Zr2S3Se (Pm)

This crystal was derived from Hf2S3Se (Pm; itself made from HfS2 by substitution) by replacing Hf by Zr.

Method
We optimised the atoms and lattice with plane-wave r2SCAN+rVV10 in our DFT code, keeping the symmetry. We then ran the hybrid HSE06 (our DFT code) on the result. For comparison we relaxed it with rVV10 (our DFT code).

Computing times, on virtual CPUs of a shared AMD EPYC server
Method | k-points | One run
r2SCAN+rVV10 (our DFT code) | 6×10×6 | 1.7 min on 1 CPU
r2SCAN+rVV10 (VASP) | 6×10×6 | not given
rVV10 (our DFT code) | 6×10×6 | 59 s on 1 CPU
r2SCAN+rVV10 (VASP, second run) | 6×10×6 | not given
DD-PBE0 (VASP) | 4×6×3 | not given
HSE06 (our DFT code) | 6×10×6 | 76 s on 6 CPUs
One run is the wall time to compute the 6-atom cell from scratch, at fixed geometry with those k-points, plus any analysis of its bands, orbitals and charges, which differs between methods. One run of DD-PBE0 (VASP) leaves out the run for its permittivity.

The formation energy's elemental references include the S8 molecule.

Properties
Property | Method and value
Band gap (eV) | r2SCAN+rVV10 gives 0.97, HSE06 gives 1.43, rVV10 gives 0.62
Formation energy (eV/atom) | r2SCAN+rVV10 gives −1.801, rVV10 gives −1.606
Volume per atom (Å³) | r2SCAN+rVV10 gives 23.60, rVV10 gives 23.88
Bulk modulus (GPa) | rVV10 gives 37
Harmonic-mean electron mass (m_e) | r2SCAN+rVV10 gives 0.615, HSE06 gives 0.607, rVV10 gives 0.603
Harmonic-mean hole mass (m_e) | r2SCAN+rVV10 gives 0.74, HSE06 gives 0.73, rVV10 gives 0.68

In r2SCAN+rVV10 the gap is indirect; the valence edge is mainly S p and Se p; the conduction edge is mainly Zr d. Local-orbital rev-vdW-DF2 in the program CP2K disagrees on the harmonic-mean hole mass, giving 0.42 m_e.

Stability
At 0 K, r2SCAN+rVV10 finds no imaginary vibration at the zone centre.

Structure
Monoclinic, Pm (No. 6), with a = 5.968 Å, b = 3.702 Å, c = 6.410 Å, β = 90.1°
S 1a (0.758, 0, 0.333), 1a (0.236, 0, 0.667), 1b (0.754, 1/2, 0.833)
Se 1b (0.265, 1/2, 0.167)
Zr 1a (0.991, 0, 0.998), 1b (0.996, 1/2, 0.502)